Monoclinic InScO3 from first principles

InScO3 was built from LaScO3 (P2/m; itself made from La2O3 by substitution) by replacing La by In.

VASP relaxed the cell in PBE, with PBE PAW potentials (O, Sc_sv, In_d), a 520 eV cutoff, Gaussian smearing of 0.02 eV. That geometry also served for r2SCAN (VASP). A copy was also relaxed with the machine-learned potential SevenNet-0.

Computing times, on virtual CPUs of a shared server
Method | k-points | One run
PBE (VASP) | 5×7×4 | 3.4 min on 2 CPUs
r2SCAN (VASP) | 5×7×4 | 10 min on 2 CPUs
SevenNet-0 | n/a | under 1 s on 1 CPU
One run is the wall time to compute the 10-atom cell from scratch, at fixed geometry with those k-points, plus any analysis of its bands, orbitals and charges, which differs between methods.

A machine-learned potential finds that this structure, once disturbed, distorts and gains at least 44 meV per atom.

Property | Method and value
Band gap (eV) | PBE gives 1.40, r2SCAN gives 1.96
Formation energy (eV/atom) | PBE gives −2.397, SevenNet-0 gives −2.436
Volume per atom (Å³) | PBE gives 12.22, SevenNet-0 gives 12.26
Bulk modulus (GPa) | SevenNet-0 gives 130
Harmonic-mean electron mass (m_e) | PBE gives 0.246
Harmonic-mean hole mass (m_e) | PBE gives 0.63

In PBE the gap is direct; the valence edge is mainly O p; the conduction edge is mainly In s and O s.

At 0 K, SevenNet-0 finds it unstable, with imaginary vibration at the zone centre (down to 36i cm⁻¹).

The crystal is monoclinic, P2/m (No. 10), with a = 5.842 Å, b = 3.456 Å, c = 6.054 Å, β = 91.3°. Its sites are O 2n (0.166, 1/2, 0.359), 2m (0.333, 0, 0.665), 1a (0, 0, 0), 1e (1/2, 1/2, 0); Sc 2n (0.174, 1/2, 0.736); In 2m (0.324, 0, 0.219). Sc has 7 O at 2.01 to 2.58 Å; In has 7 O at 2.11 to 2.70 Å.